Triclinic Al4BiAs2 from first principles

Al4BiAs2 was modelled from Sn4SbAs2 (I-42m) by rearranging the As and Sb atoms into a pattern of space group P1, then replacing Sb by Bi, then replacing Sn by Al.

Method
The geometry is from PBEsol (our DFT code, 420 eV cutoff). Single-point runs followed with r2SCAN (VASP). Values from the machine-learned potential PET-OMat-S follow a separate relaxation.

Computing times, on virtual CPUs of a shared AMD EPYC server
Method | k-points | One run
PBEsol (our DFT code) | 4×5×4 | 98 s on 1 CPU
r2SCAN (VASP) | 4×5×4 | not given
PET-OMat-S | n/a | under 1 s on 1 CPU
One run is the wall time to compute the 14-atom cell from scratch, at fixed geometry with those k-points, plus any analysis of its bands, orbitals and charges, which differs between methods.

The cell's proportions changed by 37% as it relaxed. The density of states is a broadened average over interpolated bands, and can be 20% or more from the value at the Fermi level itself.

Structure
The crystal is triclinic (P1). Its primitive cell in extended XYZ format, in Å:
14
Lattice="-3.229 2.6537 -5.0317 3.2936 -2.2277 -4.894 -6.5068 -4.8776 0.2951" pbc="T T T"
As -3.271 -4.453 -7.248
As -0.116 -2.091 -2.774
As -3.565 -4.503 -1.805
As -0.03 0.313 -9.52
Bi -3.356 -0.228 -2.273
Bi -3.156 -2.13 -4.954
Al -4.599 -5.732 -5.63
Al -4.944 -0.314 -6.108
Al -4.978 -2.902 -8.284
Al -0.58 -0.605 -4.733
Al -1.75 1.307 -6.031
Al -1.173 -4.459 -5.561
Al -5.062 -3.759 -3.698
Al -1.938 -1.179 -8.801

Properties
Formation energy (eV/atom): PBEsol gives −0.017, PET-OMat-S gives −0.020
Volume per atom (Å³): PBEsol gives 22.49, PET-OMat-S gives 23.45
Bulk modulus (GPa): PET-OMat-S gives 49
Density of states within 0.4 eV of E_F (states/eV per atom): PBEsol gives 0.25, r2SCAN gives 0.21

It has no band gap in PBEsol.

Stability
At 0 K, PET-OMat-S finds no imaginary vibration in a supercell of 56 atoms.